Sc4HfCu (P4/mmm)

This crystal was built from Sc4HfAg (P4/mmm) by replacing Ag by Cu.

Structure relaxed by r2SCAN in our DFT code. Relaxed separately: PBEsol (our DFT code).

Computing times, on virtual CPUs of a shared AMD EPYC server
Method | k-points | One run
r2SCAN (our DFT code) | 11×11×3 | 28 s on 1 CPU
PBEsol (our DFT code) | 11×11×3 | 27 s on 1 CPU
r2SCAN+rVV10 (VASP) | 11×11×3 | not given
HSE06 (our DFT code) | 9×9×3 | 40 s on 4 CPUs
HISS (our DFT code) | 9×9×3 | 33 s on 4 CPUs
One run is the wall time to compute the 6-atom cell from scratch, at fixed geometry with those k-points, plus any analysis of its bands, orbitals and charges, which differs between methods.

The plasma energy is the unscreened one, from the bands' slopes on the Fermi surface, which was sampled on a fine grid of its own, and not on the k-mesh. It is not the plasmon's energy, which is shifted by transitions between bands. Among metals that have been measured, Drude fits to optical data mostly come within 10% of such values for simple and noble metals. They are up to about 40% lower for transition metals and their compounds, and lower still for strongly correlated ones. The mean over directions is a root mean square, and can be far from the value in any one direction: here the values in the basal plane and along c differ by a factor of up to 1.8. Spin-orbit coupling can matter with Hf: in tests on metals with 5d elements, it lowered the plasma energy by 5% typically and 17% at most. The resistivity is only the part that phonons cause in a perfect, ordered crystal, by the Boltzmann equation with harmonic phonons and no thermal expansion. In tests, half of 74 compounds measured 1.1 to 2 times r2SCAN's value, or 1.2 to 2.1 times PBEsol's, in part from their defects. A quarter measured more, carbides often several times as much, and a few about a third less than was computed. Spin-orbit coupling is left out, and can matter with Hf: in tests with Ta, W, Re, Ir and Pt, leaving it out put the resistivity 4 to 36% low. With a mean free path under about 3 nm a real metal's resistivity begins to saturate. That is left out, and may be why PBEsol puts titanium's and vanadium's about 25% high. Vanadium's is 60% high in r2SCAN, which makes its coupling too strong. The mean over directions is the inverse of the mean conductivity, and is near a polycrystal's value.

The crystal is tetragonal (P4/mmm). Its primitive cell in JSON:
{"lattice_angstrom": [[3.192, 0.0, 0.0], [0.0, 3.192, 0.0], [0.0, 0.0, 12.936]], "species": ["Sc", "Sc", "Sc", "Sc", "Cu", "Hf"], "fractional": [[0.0, 0.0, 0.3747], [0.0, 0.0, 0.6253], [0.5, 0.5, 0.1727], [0.5, 0.5, 0.8273], [0.5, 0.5, 0.5], [0.0, 0.0, 0.0]]}

At 0 K, r2SCAN finds no imaginary vibration in a supercell of 192 atoms.

Property | Method and value
Formation energy (eV/atom) | r2SCAN gives −0.058, PBEsol gives −0.053
Volume per atom (Å³) | r2SCAN gives 21.97, PBEsol gives 20.98
Resistivity from phonons at 300 K (mean over directions), in μΩ cm | r2SCAN gives 103, PBEsol gives 88
Drude plasma energy (mean over directions), in eV | r2SCAN gives 2.66, PBEsol gives 2.89

It has no band gap in r2SCAN, and the states at the Fermi level are mainly Sc d. It has none in HSE06 or HISS either.